Computed properties of Cs2Cu2Cl3I3 (Cm)

The starting structure is that of CsCuCl3 (P6_3mc), with 1/2 of the Cl replaced by I in one ordered arrangement.

We optimised the atoms and lattice with plane-wave PBE in GPAW, keeping the symmetry. We then ran AM05+U (VASP; U = 4.3 eV on Fe d, U = 7 eV on Cu d) and LAK (VASP) on the result.

Computing times, on virtual CPUs of a shared server
Method | k-points | One run
PBE (GPAW) | 5×5×4 | 4.7 min on 8 CPUs
AM05+U (VASP) | 5×5×4 | not given
LAK (VASP) | 5×5×4 | not given
HSEsol (VASP) | 3×3×2 | not given
One run is the wall time to compute the 10-atom cell from scratch, at fixed geometry with those k-points, plus any analysis of its bands, orbitals and charges, which differs between methods.

A machine-learned potential finds that this structure, once disturbed, distorts and gains at least 31 meV per atom. The density of states is a broadened average over interpolated bands, and can be 20% or more from the value at the Fermi level itself. PBE often misses the gap of magnetic compounds like this one. The formation energy's elemental references include the I2 molecule. The spins were started parallel, and another order may lie lower.

The crystal is monoclinic (Cm). Its primitive cell in fractional coordinates:
a, b, c = 7.831, 7.831, 7.068 Å; α, β, γ = 91.02°, 91.02°, 56.7°
Cl 0.8497 0.8497 0.6171
Cl 0.1457 0.7018 0.1823
Cl 0.7018 0.1457 0.1823
Cu 0.984 0.984 0.4387
Cu 0.9974 0.9974 0.9967
I 0.1608 0.1608 0.3052
I 0.8245 0.323 0.7755
I 0.323 0.8245 0.7755
Cs 0.685 0.685 0.2385
Cs 0.3283 0.3283 0.7782

Property | PBE | AM05+U | LAK
Formation energy (eV/atom) | −0.957 | n/a | n/a
Spin moment per atom (μB) | 0.08 | 0.16 | 0.17
Volume per atom (Å³) | 36.22 | n/a | n/a
Density of states at E_F (states/eV per atom) | 0.55 | 0.36 | 0.27

It has no band gap in PBE, and the states at the Fermi level are mainly Cu d and I p. In ABINIT, PBE converged to another spin state. Local-orbital PBE in the program SIESTA disagrees on the density of states at E_F, giving 0.76 states/eV per atom. The machine-learned potential MACE-MPA-0 has no result, as it relaxes the crystal to another structure.